W2CrFe (Fm-3m)

W2CrFe was built from Ta2CrFe (Fm-3m) by replacing Ta by W.

Our DFT code relaxed the cell in r2SCAN, with our DFT code's soft PAW datasets, plane waves to 500 eV, Gaussian smearing of 0.1 eV. A copy was also relaxed with the hybrid HSE06 (our DFT code), PBEsol (our DFT code) and the machine-learned potential MACE-MPA-0.

Computing times, on virtual CPUs of a shared Intel Xeon server
Method | k-points | One run
r2SCAN (our DFT code) | 11×11×11 | 65 s on 1 CPU
r2SCAN (VASP) | 11×11×11 | not given
PBEsol (our DFT code) | 11×11×11 | 39 s on 1 CPU
v2-sregTM (VASP) | 11×11×11 | not given
r2SCAN (our DFT code, second run) | 11×11×11 | 57 s on 1 CPU
HSE06 (our DFT code) | 9×9×9 | 48 s on 8 CPUs
MACE-MPA-0 | n/a | under 1 s on 1 CPU
PBEsol+DMFT (w2dynamics) | 18×18×18 | not given
One run is the wall time to compute the 4-atom cell from scratch, at fixed geometry with those k-points, plus any analysis of its bands, orbitals and charges, which differs between methods. DMFT's k-points and times are for primitive cells, which can have fewer atoms, and one run covers its bands and all the iterations of its loop.

r2SCAN tends to overstate a metal's moments. HSE06 tends to make a metal's bands too wide and its moments too large, so a GGA is often nearer to measurement. The density of states is a broadened average over interpolated bands, and can be 20% or more from the value at the Fermi level itself. Bulk W2CrFe was computed with parallel spins. At its relaxed geometry under PBEsol, the lower of two antiparallel starts ends within 15 meV per magnetic atom, so the true order is left open. That test may not hold for r2SCAN, which finds much larger moments. A review of the runs doubts the spin moment per atom and density of states from WC (PySCF), as the run may have ended in a false, metastable or unconverged electronic or spin state.

The crystal is cubic (Fm-3m). Its primitive cell in fractional coordinates:
a, b, c = 4.258, 4.258, 4.258 Å; α, β, γ = 60°, 60°, 60°
Cr 0 0 0
Fe 0.5 0.5 0.5
W 0.25 0.25 0.25
W 0.75 0.75 0.75

Property | r2SCAN | HSE06 | PBEsol | MACE-MPA-0
Formation energy (eV/atom) | 0.225 | 0.421 | 0.127 | 0.124
Spin moment per atom (μB) | 0.48 | 0.58 | 0.42 | n/a
Volume per atom (Å³) | 13.65 | 13.90 | 13.32 | 13.54
Bulk modulus (GPa) | n/a | 232 | 289 | 288
Density of states at E_F (states/eV per atom) | 0.50 | 0.39 | 0.72 | n/a
Shear modulus (GPa) | n/a | 116 | 96 | 97

It has no band gap in r2SCAN, and the states at the Fermi level are mainly W d, Fe d and Cr d. It has none in HSE06 either. Local-orbital WC in the program PySCF disagrees on the density of states at E_F, giving 1.54 states/eV per atom. Dynamical mean-field theory (PBEsol+DMFT in w2dynamics; U = 4.5 eV and J = 0.7 eV on Cr d; U = 6.6 eV and J = 0.82 eV on Fe d) describes the paramagnet at 600 K. Such results depend on U and J. The paramagnet is a bad metal, in which d electrons of Fe scatter too strongly to form quasiparticles, so it has no mass enhancement. It has unscreened d moments of up to 1.5 μB.

At 0 K, r2SCAN finds no imaginary vibration at the zone centre. In r2SCAN it is unstable against its elements.